Computed properties of Pd2Ag3 (R-3m)

Pd2Ag3 was modelled from Pt2Ag3 (R-3m) by replacing Pt by Pd.

Method
We optimised the atoms and lattice with plane-wave r2SCAN in VASP, keeping the symmetry. We then ran RPA@r2SCAN (VASP) on the result. For comparison we relaxed it with PBEsol (VASP) and the machine-learned potential SevenNet-l3i5.

Computing times, on virtual CPUs of a shared Intel Xeon server
Method | k-points | One run
r2SCAN (VASP) | 16×16×16 | not given
PBEsol (VASP) | 16×16×16 | not given
RPA@r2SCAN (VASP) | n/a | not given
SevenNet-l3i5 | n/a | under 1 s on 1 CPU
PBEsol+DMFT (w2dynamics) | 14×14×14 | 13 min on 8 CPUs
One run is the wall time to compute the 5-atom cell from scratch, at fixed geometry with those k-points, plus any analysis of its bands, orbitals and charges, which differs between methods. The RPA's time for a cell covers about twenty starts of its program, on the primitive cell and several k-meshes, which count as one run. DMFT's k-points and times are for primitive cells, which can have fewer atoms, and one run covers its bands and all the iterations of its loop.

The RPA's numerical error is about 5 meV per atom in a crystal with a clear gap and 15 in one without, or at times three times that, so it doesn't resolve smaller differences. The density of states is a broadened average over interpolated bands, and can be 20% or more from the value at the Fermi level itself.

Structure
The crystal is trigonal (R-3m). Its primitive cell in POSCAR format:
Pd2Ag3
1.0
1.4229 2.4646 0
-1.4229 2.4646 0
0 -1.643 11.5726
Ag Pd
3 2
Direct
0 0 0
0.201 0.201 0.6031
0.799 0.799 0.3969
0.3996 0.3996 0.1987
0.6004 0.6004 0.8013

Stability
At 0 K, SevenNet-l3i5 finds no imaginary vibration in a supercell of 80 atoms.

Properties
Property | Method and value
Formation energy (eV/atom) | r2SCAN gives −0.066, PBEsol gives −0.048, RPA@r2SCAN gives −0.064, SevenNet-l3i5 gives −0.028
Volume per atom (Å³) | r2SCAN gives 16.23, PBEsol gives 15.66, SevenNet-l3i5 gives 16.86
Bulk modulus (GPa) | SevenNet-l3i5 gives 119
Density of states at E_F (states/eV per atom) | r2SCAN gives 0.40, PBEsol gives 0.43

It has no band gap in r2SCAN, and the states at the Fermi level are mainly Pd d. Dynamical mean-field theory (PBEsol+DMFT in w2dynamics; U = 5.1 eV and J = 0.7 eV on Pd d) describes the paramagnet at 600 K. Such results depend on U and J. The paramagnet is a Fermi liquid. It has a mass enhancement of 1.0 and no large unscreened d moment.

Experiment
A sample of this composition has been made, with a cell that fits Fm-3m (McKeehan, 1922).